Relaxed structures from a DFT study of Sn on In's site in InAs (F-43m)

They can include metastable forms and reference structures, such as a clean host or a free molecule. Learned potentials proposed many of the starting structures, and made any amorphous part.

A periodic cell (As27In26Sn, charge +1), relaxed in r2SCAN+rVV10:
54
Lattice="9.1235 0 -9.1235 0 9.1235 -9.1235 9.1235 9.1235 0" pbc="T T T"
As 10.638 10.634 -16.733
As 13.678 13.682 -16.731
As 16.717 16.714 -16.744
As 10.632 7.595 -13.682
As 7.599 10.628 -13.687
As 13.676 10.648 -13.692
As 10.642 13.682 -13.69
As 16.713 13.683 -13.697
As 13.676 16.72 -13.694
In 9.117 9.119 -12.158
In 12.152 12.16 -12.161
In 15.2 15.209 -12.169
As 7.592 7.596 -10.652
As 13.661 7.593 -10.656
As 10.635 10.635 -10.65
As 16.715 10.631 -10.655
As 7.591 13.655 -10.656
As 13.676 13.681 -10.655
As 10.626 16.713 -10.651
As 10.628 4.561 -10.649
As 4.558 10.627 -10.648
In 6.066 3.047 -9.101
In 3.043 6.067 -9.098
In 9.116 6.091 -9.13
In 6.086 9.119 -9.127
In 12.149 9.117 -9.132
In 9.115 12.15 -9.129
As 7.599 4.563 -7.615
As 4.564 7.595 -7.61
As 10.635 7.597 -7.611
As 7.593 10.637 -7.61
As 13.667 10.632 -7.617
As 10.635 13.661 -7.612
In 6.064 0.021 -6.084
In 9.089 3.049 -6.075
In 0.024 6.067 -6.082
In 6.071 6.068 -6.085
In 12.155 6.087 -6.092
In 3.048 9.087 -6.072
In 9.115 9.119 -6.099
In 6.081 12.161 -6.094
In 12.166 12.16 -6.084
As 4.555 4.548 -4.567
As 7.592 7.596 -4.584
As 10.631 10.634 -4.582
In 3.037 0.021 -3.059
In 0.018 3.046 -3.062
In 6.068 3.024 -3.054
In 3.032 6.067 -3.054
In 9.076 6.062 -3.062
In 6.058 9.086 -3.062
In 3.046 3.049 -0.035
In 6.063 6.062 -0.047
Sn 9.114 9.118 -0.008

A periodic cell (As27In26Sn, charge -1), relaxed in r2SCAN+rVV10:
54
Lattice="9.1235 0 -9.1235 0 9.1235 -9.1235 9.1235 9.1235 0" pbc="T T T"
In 12.004 12 -18.235
In 15.15 15.188 -18.142
As 10.308 10.336 -17.058
As 13.577 13.573 -16.767
As 16.616 16.693 -16.528
In 11.996 9.166 -15.373
In 9.139 12.007 -15.362
In 15.16 12.151 -15.216
In 12.158 15.155 -15.212
In 9.113 6.074 -15.14
In 6.053 9.167 -15.073
As 13.584 10.599 -13.785
As 10.601 13.583 -13.786
As 10.656 7.618 -13.671
As 16.709 13.635 -13.686
As 13.694 16.668 -13.677
As 7.62 10.697 -13.632
In 9.169 3.091 -12.16
In 3.177 9.162 -12.187
In 15.18 9.23 -12.19
In 12.155 12.156 -12.211
In 9.228 15.199 -12.21
In 6.107 6.054 -12.147
In 12.212 6.152 -12.126
In 9.134 9.133 -12.149
In 6.152 12.267 -12.098
As 16.702 10.773 -10.658
As 13.685 13.643 -10.665
As 10.838 16.703 -10.739
As 10.682 4.596 -10.632
As 7.612 7.597 -10.637
As 13.728 7.658 -10.599
As 4.619 10.698 -10.627
As 10.657 10.659 -10.625
As 7.662 13.78 -10.583
In 6.08 3.101 -9.076
In 3.111 6.08 -9.132
In 9.14 6.092 -9.105
In 6.101 9.133 -9.113
In 12.187 9.163 -9.086
In 9.15 12.195 -9.098
As 7.615 4.599 -7.561
As 4.579 7.623 -7.586
As 10.665 7.617 -7.584
As 7.625 10.659 -7.59
As 10.665 13.735 -7.585
As 13.705 10.675 -7.548
In 3.066 3.107 -6.055
In 9.165 9.164 -6.06
In 6.12 6.154 -6.031
As 4.598 4.613 -4.524
As 7.649 7.662 -4.519
As 10.703 10.671 -4.537
Sn 8.467 8.405 -0.644

A periodic cell (As27In26Sn, atomic moments summing to 0.6 μB), relaxed in r2SCAN+rVV10:
54
Lattice="9.1235 0 -9.1235 0 9.1235 -9.1235 9.1235 9.1235 0" pbc="T T T"
As 10.603 10.626 -16.767
As 13.656 13.653 -16.74
As 16.675 16.71 -16.69
In 12.154 15.186 -15.211
As 10.624 7.591 -13.695
As 7.584 10.63 -13.687
As 13.665 10.62 -13.703
As 10.625 13.653 -13.709
As 16.709 13.668 -13.69
As 13.678 16.686 -13.693
In 12.166 6.096 -12.169
In 9.119 9.124 -12.168
In 6.085 12.167 -12.162
In 12.159 12.157 -12.176
In 15.207 15.199 -12.165
As 10.635 4.574 -10.657
As 7.596 7.599 -10.651
As 4.561 10.631 -10.661
As 13.682 13.669 -10.661
As 10.682 16.709 -10.693
As 13.681 7.603 -10.64
As 10.639 10.637 -10.65
As 16.723 10.67 -10.646
As 7.601 13.68 -10.641
In 6.056 3.052 -9.109
In 9.121 6.091 -9.126
In 6.079 9.123 -9.128
In 12.159 9.128 -9.119
In 9.122 12.159 -9.124
In 12.163 15.184 -9.136
As 7.588 4.575 -7.612
As 4.552 7.592 -7.621
As 10.642 7.597 -7.604
As 7.597 10.635 -7.606
As 13.671 10.644 -7.597
As 10.638 13.678 -7.609
In 9.08 3.031 -6.096
In 3.043 3.057 -6.079
In 6.077 6.097 -6.079
In 3.018 9.102 -6.105
In 9.13 9.129 -6.084
In 15.161 9.119 -6.06
In 6.069 12.155 -6.089
In 9.11 15.184 -6.086
As 4.565 4.568 -4.558
As 7.607 7.604 -4.564
As 10.652 10.643 -4.571
In 0.014 3.051 -3.066
In 9.118 6.062 -3.057
In 12.189 9.117 -3.083
In 6.08 9.119 -3.042
In 3.027 3.03 -0.042
In 6.061 6.062 -0.001
Sn 9.087 9.058 -0.036

A periodic cell (As64In63Sn, charge +1), relaxed in r2SCAN+rVV10:
128
Lattice="-12.1647 0 12.1647 0 12.1647 12.1647 -12.1647 12.1647 0" pbc="T T T"
In -3.053 3.053 0.029
In -6.082 6.081 0.003
In -9.112 9.11 0.031
In -6.087 3.044 3.045
In -9.117 6.073 3.046
In -3.047 6.085 3.046
In -6.077 9.115 3.047
In -3.054 0.029 3.051
In -0.03 3.052 3.053
In -12.133 9.11 3.051
In -9.111 12.132 3.053
As -4.562 4.559 4.561
As -7.602 7.599 4.561
As -10.644 10.642 4.574
As -13.684 13.681 4.572
In -6.082 0.001 6.081
In -9.118 3.044 6.075
In -3.047 3.043 6.086
In -12.161 6.082 6.082
In -6.083 6.078 6.081
In -0.004 6.081 6.081
In -15.204 9.123 6.083
In -9.118 9.115 6.087
In -3.048 9.115 6.076
In -12.164 12.162 6.096
In -6.083 12.16 6.082
In -9.124 15.204 6.084
As -7.603 4.559 7.601
As -10.644 7.601 7.603
As -4.564 7.598 7.6
As -13.687 10.64 7.604
As -7.603 10.642 7.602
As -16.726 13.682 7.603
As -10.641 13.685 7.604
As -13.684 16.722 7.601
In -9.113 0.028 9.109
In -6.078 3.043 9.117
In -12.135 3.052 9.109
In -15.205 6.084 9.123
In -9.118 6.085 9.117
In -3.049 6.072 9.115
In -18.246 9.123 9.124
In -12.163 9.123 9.124
In -6.088 9.115 9.116
In -0.033 9.108 9.109
In -3.055 12.133 9.109
In -15.205 12.165 9.124
In -9.124 12.161 9.123
In -12.167 15.202 9.124
In -6.085 15.204 9.123
In -9.125 18.244 9.124
As -10.646 4.571 10.644
As -13.687 7.604 10.641
As -7.604 7.602 10.643
As -16.724 10.64 10.641
As -10.644 10.643 10.643
As -4.575 10.642 10.642
As -19.757 13.681 10.644
As -13.685 13.684 10.643
As -7.605 13.685 10.64
As -16.727 16.722 10.643
As -10.642 16.721 10.64
As -13.685 19.75 10.642
In -9.111 3.052 12.133
In -3.054 9.108 12.13
In -12.164 6.096 12.164
In -6.083 6.081 12.159
In -15.205 9.123 12.166
In -9.125 9.123 12.162
In -18.233 12.163 12.165
In -12.165 12.163 12.164
In -6.097 12.162 12.162
Sn 0 12.162 12.164
In -15.205 15.202 12.162
In -9.125 15.203 12.165
In -12.165 18.23 12.163
As -13.684 4.572 13.683
As -16.725 7.602 13.684
As -10.642 7.604 13.686
As -19.755 10.642 13.685
As -13.685 10.643 13.685
As -7.605 10.64 13.686
As -22.81 13.683 13.683
As -16.725 13.686 13.687
As -10.644 13.684 13.684
As -4.574 13.682 13.681
As -19.771 16.721 13.685
As -13.688 16.722 13.686
As -7.603 16.723 13.683
As -16.722 19.77 13.683
As -10.644 19.751 13.683
As -13.686 22.807 13.682
In -9.124 6.084 15.204
In -12.167 9.123 15.203
In -6.084 9.123 15.203
In -15.206 12.161 15.204
In -9.125 12.165 15.203
In -18.245 15.204 15.205
In -12.163 15.203 15.203
In -15.205 18.244 15.203
As -13.685 7.602 16.724
As -16.726 10.643 16.725
As -10.642 10.64 16.722
As -19.772 13.684 16.722
As -13.688 13.686 16.723
As -7.603 13.682 16.724
As -22.807 16.721 16.722
As -16.726 16.726 16.725
As -10.645 16.723 16.725
As -19.767 19.767 16.725
As -13.685 19.771 16.72
As -16.722 22.806 16.72
In -9.126 9.123 18.244
In -12.166 12.163 18.231
In -15.206 15.204 18.243
In -18.247 18.247 18.246
As -13.686 10.643 19.753
As -16.723 13.685 19.77
As -10.646 13.682 19.753
As -19.768 16.726 19.767
As -13.686 16.721 19.77
As -22.809 19.77 19.77
As -16.726 19.767 19.766
As -19.772 22.806 19.77
As -13.684 13.682 22.809
As -16.722 16.721 22.807
As -19.772 19.77 22.808
As -22.811 22.807 22.807

A periodic cell (As27In26Sn, charge +1), relaxed in HSE06:
54
Lattice="9.1235 0 -9.1235 0 9.1235 -9.1235 9.1235 9.1235 0" pbc="T T T"
As 10.638 10.634 -16.733
As 13.678 13.682 -16.731
As 16.717 16.714 -16.744
As 10.632 7.595 -13.682
As 7.599 10.628 -13.687
As 13.676 10.648 -13.692
As 10.642 13.682 -13.69
As 16.713 13.683 -13.697
As 13.676 16.72 -13.694
In 9.117 9.119 -12.158
In 12.152 12.16 -12.161
In 15.2 15.209 -12.169
As 7.592 7.596 -10.652
As 13.661 7.593 -10.656
As 10.635 10.635 -10.65
As 16.715 10.631 -10.655
As 7.591 13.655 -10.656
As 13.676 13.681 -10.655
As 10.626 16.713 -10.651
As 10.628 4.561 -10.649
As 4.558 10.627 -10.648
In 6.066 3.047 -9.101
In 3.043 6.067 -9.098
In 9.116 6.091 -9.13
In 6.086 9.119 -9.127
In 12.149 9.117 -9.132
In 9.115 12.15 -9.129
As 7.599 4.563 -7.615
As 4.564 7.595 -7.61
As 10.635 7.597 -7.611
As 7.593 10.637 -7.61
As 13.667 10.632 -7.617
As 10.635 13.661 -7.612
In 6.064 0.021 -6.084
In 9.089 3.049 -6.075
In 0.024 6.067 -6.082
In 6.071 6.068 -6.085
In 12.155 6.087 -6.092
In 3.048 9.087 -6.072
In 9.115 9.119 -6.099
In 6.081 12.161 -6.094
In 12.166 12.16 -6.084
As 4.555 4.548 -4.567
As 7.592 7.596 -4.584
As 10.631 10.634 -4.582
In 3.037 0.021 -3.059
In 0.018 3.046 -3.062
In 6.068 3.024 -3.054
In 3.032 6.067 -3.054
In 9.076 6.062 -3.062
In 6.058 9.086 -3.062
In 3.046 3.049 -0.035
In 6.063 6.062 -0.047
Sn 9.114 9.118 -0.008

A periodic cell (As27In26Sn, net moment 1 μB), relaxed in HSE06:
54
Lattice="9.1235 0 -9.1235 0 9.1235 -9.1235 9.1235 9.1235 0" pbc="T T T"
In 15.185 15.188 -18.241
As 10.603 10.629 -16.767
As 13.659 13.655 -16.738
As 16.661 16.707 -16.669
In 18.229 15.186 -15.202
As 10.629 7.594 -13.696
As 7.583 10.636 -13.688
As 13.667 10.622 -13.701
As 10.629 13.656 -13.708
As 16.71 13.666 -13.688
As 13.677 16.688 -13.693
In 12.165 6.093 -12.171
In 9.115 9.122 -12.173
In 12.156 12.154 -12.176
In 9.127 15.189 -12.18
In 15.204 15.197 -12.168
As 10.637 4.571 -10.656
As 7.595 7.598 -10.652
As 4.56 10.636 -10.662
As 13.683 13.668 -10.662
As 10.703 16.706 -10.706
As 13.683 7.602 -10.641
As 10.636 10.634 -10.65
As 16.721 10.675 -10.647
As 7.601 13.687 -10.642
Sn 9.084 18.165 -9.162
In 6.058 3.052 -9.111
In 9.118 6.088 -9.127
In 6.075 9.121 -9.131
In 12.16 9.126 -9.12
In 9.12 12.159 -9.126
In 12.17 15.185 -9.14
As 7.59 4.571 -7.609
As 4.551 7.594 -7.617
As 10.64 7.597 -7.605
As 7.597 10.634 -7.609
As 13.675 10.645 -7.596
As 10.636 13.688 -7.611
In 9.087 3.031 -6.094
In 3.035 3.054 -6.087
In 6.075 6.094 -6.08
In 12.154 6.064 -6.09
In 3.017 9.107 -6.105
In 9.127 9.127 -6.085
In 15.159 9.117 -6.054
In 6.07 12.153 -6.09
As 4.56 4.564 -4.564
As 7.606 7.602 -4.562
As 10.651 10.644 -4.569
In 0.011 3.051 -3.063
In 12.194 9.116 -3.085
In 6.083 3.047 -3.04
In 6.08 9.121 -3.042
In 3.029 3.031 -0.035

A periodic cell (As27In26Sn, charge -1), relaxed in HSE06:
54
Lattice="9.1235 0 -9.1235 0 9.1235 -9.1235 9.1235 9.1235 0" pbc="T T T"
In 12.008 12.005 -18.209
In 15.161 15.193 -18.148
As 10.314 10.336 -17.053
As 13.59 13.587 -16.766
As 16.624 16.698 -16.536
In 12.001 9.183 -15.369
In 9.163 12.011 -15.359
In 15.162 12.153 -15.214
In 12.161 15.158 -15.208
In 9.115 6.078 -15.144
In 6.059 9.163 -15.083
As 13.594 10.6 -13.774
As 10.602 13.595 -13.774
As 10.662 7.623 -13.681
As 16.711 13.642 -13.687
As 13.694 16.677 -13.677
As 7.626 10.698 -13.647
In 9.163 3.091 -12.16
In 9.133 9.133 -12.156
In 3.167 9.158 -12.183
In 15.186 9.225 -12.183
In 12.157 12.158 -12.208
In 9.222 15.203 -12.2
In 6.104 6.059 -12.148
In 12.201 6.145 -12.127
In 6.143 12.248 -12.106
As 16.704 10.773 -10.658
As 13.686 13.649 -10.661
As 10.832 16.706 -10.732
As 10.683 4.584 -10.625
As 7.612 7.601 -10.635
As 13.729 7.65 -10.606
As 4.603 10.698 -10.62
As 10.655 10.658 -10.627
As 7.651 13.772 -10.595
In 6.081 3.098 -9.082
In 3.107 6.082 -9.131
In 9.139 6.088 -9.107
In 6.094 9.133 -9.113
In 12.188 9.158 -9.091
In 9.145 12.197 -9.103
As 7.621 4.587 -7.561
As 4.569 7.626 -7.582
As 10.664 7.615 -7.585
As 7.623 10.658 -7.591
As 13.706 10.673 -7.552
As 10.665 13.731 -7.584
In 3.066 3.1 -6.054
In 9.16 9.157 -6.059
In 6.12 6.147 -6.042
As 4.598 4.613 -4.525
As 7.642 7.654 -4.517
As 10.697 10.669 -4.536
Sn 8.468 8.412 -0.646

A periodic cell (As27In26Sn, charge +1), relaxed in DD-RSH-CAM:
54
Lattice="9.1235 0 -9.1235 0 9.1235 -9.1235 9.1235 9.1235 0" pbc="T T T"
As 10.638 10.634 -16.733
As 13.678 13.682 -16.731
As 16.717 16.714 -16.744
As 10.632 7.595 -13.682
As 7.599 10.628 -13.687
As 13.676 10.648 -13.692
As 10.642 13.682 -13.69
As 16.713 13.683 -13.697
As 13.676 16.72 -13.694
In 9.117 9.119 -12.158
In 12.152 12.16 -12.161
In 15.2 15.209 -12.169
As 7.592 7.596 -10.652
As 13.661 7.593 -10.656
As 10.635 10.635 -10.65
As 16.715 10.631 -10.655
As 7.591 13.655 -10.656
As 13.676 13.681 -10.655
As 10.626 16.713 -10.651
As 10.628 4.561 -10.649
As 4.558 10.627 -10.648
In 6.066 3.047 -9.101
In 3.043 6.067 -9.098
In 9.116 6.091 -9.13
In 6.086 9.119 -9.127
In 12.149 9.117 -9.132
In 9.115 12.15 -9.129
As 7.599 4.563 -7.615
As 4.564 7.595 -7.61
As 10.635 7.597 -7.611
As 7.593 10.637 -7.61
As 13.667 10.632 -7.617
As 10.635 13.661 -7.612
In 6.064 0.021 -6.084
In 9.089 3.049 -6.075
In 0.024 6.067 -6.082
In 6.071 6.068 -6.085
In 12.155 6.087 -6.092
In 3.048 9.087 -6.072
In 9.115 9.119 -6.099
In 6.081 12.161 -6.094
In 12.166 12.16 -6.084
As 4.555 4.548 -4.567
As 7.592 7.596 -4.584
As 10.631 10.634 -4.582
In 3.037 0.021 -3.059
In 0.018 3.046 -3.062
In 6.068 3.024 -3.054
In 3.032 6.067 -3.054
In 9.076 6.062 -3.062
In 6.058 9.086 -3.062
In 3.046 3.049 -0.035
In 6.063 6.062 -0.047
Sn 9.114 9.118 -0.008

A periodic cell (As27In26Sn, net moment 1 μB), relaxed in DD-RSH-CAM:
54
Lattice="9.1235 0 -9.1235 0 9.1235 -9.1235 9.1235 9.1235 0" pbc="T T T"
In 15.186 15.189 -18.241
As 10.599 10.626 -16.771
As 13.658 13.654 -16.738
As 16.663 16.71 -16.671
In 18.229 15.187 -15.202
As 10.628 7.594 -13.696
As 7.583 10.636 -13.688
As 13.667 10.621 -13.702
As 10.628 13.655 -13.709
As 16.71 13.666 -13.688
As 13.677 16.687 -13.693
In 12.165 6.094 -12.171
In 9.115 9.122 -12.172
In 12.157 12.154 -12.176
In 9.127 15.19 -12.179
In 15.205 15.197 -12.168
As 10.637 4.572 -10.656
As 7.596 7.599 -10.652
As 4.56 10.636 -10.661
As 13.683 13.667 -10.662
As 10.701 16.709 -10.703
As 13.683 7.603 -10.64
As 10.637 10.635 -10.65
As 16.724 10.674 -10.644
As 7.602 13.687 -10.642
Sn 9.083 18.163 -9.164
In 6.059 3.052 -9.111
In 9.118 6.088 -9.127
In 6.075 9.121 -9.131
In 12.16 9.126 -9.12
In 9.12 12.159 -9.125
In 12.169 15.186 -9.14
As 7.59 4.572 -7.609
As 4.551 7.595 -7.617
As 10.641 7.597 -7.605
As 7.597 10.634 -7.609
As 13.675 10.645 -7.596
As 10.635 13.688 -7.611
In 9.087 3.03 -6.096
In 3.035 3.054 -6.087
In 6.075 6.095 -6.08
In 12.153 6.063 -6.09
In 3.016 9.107 -6.107
In 9.127 9.127 -6.085
In 15.159 9.117 -6.054
In 6.069 12.153 -6.09
As 4.56 4.565 -4.563
As 7.606 7.603 -4.561
As 10.651 10.643 -4.569
In 0.012 3.05 -3.062
In 12.194 9.116 -3.085
In 6.084 3.047 -3.039
In 6.081 9.122 -3.041
In 3.027 3.029 -0.036

A periodic cell (As27In26Sn, charge -1), relaxed in DD-RSH-CAM:
54
Lattice="9.1235 0 -9.1235 0 9.1235 -9.1235 9.1235 9.1235 0" pbc="T T T"
In 11.997 11.995 -18.204
In 15.162 15.194 -18.144
As 10.29 10.314 -17.077
As 13.585 13.583 -16.771
As 16.629 16.704 -16.536
In 11.99 9.19 -15.38
In 9.169 12.001 -15.369
In 15.159 12.152 -15.215
In 12.161 15.155 -15.208
In 9.117 6.08 -15.142
In 6.06 9.167 -15.079
As 13.59 10.595 -13.778
As 10.597 13.591 -13.779
As 10.667 7.627 -13.682
As 16.712 13.64 -13.688
As 13.693 16.676 -13.678
As 7.631 10.705 -13.646
In 9.167 3.091 -12.158
In 9.134 9.133 -12.156
In 3.17 9.163 -12.181
In 15.188 9.229 -12.181
In 12.156 12.157 -12.211
In 9.225 15.204 -12.199
In 6.104 6.057 -12.148
In 12.204 6.147 -12.126
In 6.146 12.252 -12.103
As 16.712 10.771 -10.65
As 13.684 13.647 -10.661
As 10.831 16.713 -10.727
As 10.688 4.584 -10.622
As 7.613 7.601 -10.635
As 13.734 7.652 -10.604
As 4.604 10.705 -10.616
As 10.656 10.659 -10.629
As 7.654 13.779 -10.592
In 6.084 3.099 -9.078
In 3.108 6.084 -9.129
In 9.14 6.087 -9.107
In 6.093 9.134 -9.112
In 12.188 9.157 -9.091
In 9.144 12.196 -9.104
As 7.625 4.587 -7.556
As 4.567 7.63 -7.577
As 10.665 7.614 -7.584
As 7.622 10.659 -7.591
As 13.706 10.672 -7.552
As 10.664 13.733 -7.586
In 3.065 3.101 -6.055
In 9.16 9.157 -6.059
In 6.121 6.149 -6.039
As 4.599 4.613 -4.524
As 7.644 7.656 -4.513
As 10.697 10.669 -4.536
Sn 8.461 8.403 -0.653
